Orthorhombic Nb2Pd3Pt3 from first principles

Nb2Pd3Pt3 was modelled from NbPd3 (I4/mmm) by replacing 50% of the Pd by Pt in an ordered pattern.

How was it computed?
Our DFT code relaxed the cell in r2SCAN, with our DFT code's soft PAW datasets, plane waves to 500 eV, Gaussian smearing of 0.1 eV. A copy was also relaxed with the hybrid HSE06 (our DFT code) and PBEsol (our DFT code).

Computing times, on virtual CPUs of a shared AMD EPYC server
Method | k-points | One run
r2SCAN (our DFT code) | 9×9×8 | 3.3 min on 1 CPU
r2SCAN (VASP) | 9×9×8 | not given
PBEsol (our DFT code) | 9×9×8 | 2.1 min on 1 CPU
r2SCAN+rVV10 (VASP) | 9×9×8 | not given
HISS (our DFT code) | 7×7×7 | 98 s on 8 CPUs
HSE06 (our DFT code) | 7×7×7 | 77 s on 8 CPUs
RPA@r2SCAN (VASP) | n/a | not given
One run is the wall time to compute the 8-atom cell from scratch, at fixed geometry with those k-points, plus any analysis of its bands, orbitals and charges, which differs between methods. The RPA's time for a cell covers about twenty starts of its program, on the primitive cell and several k-meshes, which count as one run.

HSE06 tends to make a metal's bands too wide and its moments too large, so a GGA is often nearer to measurement. The density of states is a broadened average over interpolated bands, and can be 20% or more from the value at the Fermi level itself.

Where are the atoms?
The crystal is orthorhombic, C222 (No. 21), with a = 5.526 Å, b = 8.104 Å, c = 5.525 Å. Its sites are Nb 4k (1/4, 3/4, 0.246); Pt 4k (1/4, 1/4, 0.255), 2a (0, 0, 0); Pd 2c (0, 1/2, 1/2), 2d (0, 0, 1/2), 2b (0, 1/2, 0).

What does the calculation predict?
Formation energy (eV/atom): r2SCAN gives −0.596, HSE06 gives −0.697, PBEsol gives −0.587
Volume per atom (Å³): r2SCAN gives 15.46, HSE06 gives 15.30, PBEsol gives 15.18
Bulk modulus (GPa): HSE06 gives 250, PBEsol gives 255
Density of states within 0.4 eV of E_F (states/eV per atom): r2SCAN gives 0.49, HSE06 gives 0.36, PBEsol gives 0.53
Shear modulus (GPa): HSE06 gives 103, PBEsol gives 108
Debye temperature from elasticity (K): HSE06 gives 354, PBEsol gives 362

It has no band gap in r2SCAN. It has none in HISS or HSE06 either.

What is known of its stability?
At 0 K, r2SCAN finds no imaginary vibration at the zone centre. Its r2SCAN energy of mixing from NbPd3 and NbPt3 in the I4/mmm structure is −18 meV/atom. The RPA's numerical error is about 5 meV per atom in a crystal with a clear gap and 15 in one without, or at times three times that, so it doesn't resolve smaller differences. In RPA@r2SCAN (VASP), at the r2SCAN geometry, this crystal's formation energy from the elements is −0.624 eV/atom, and its energy of mixing from NbPd3 and NbPt3 in the I4/mmm structure is −25.4 meV/atom.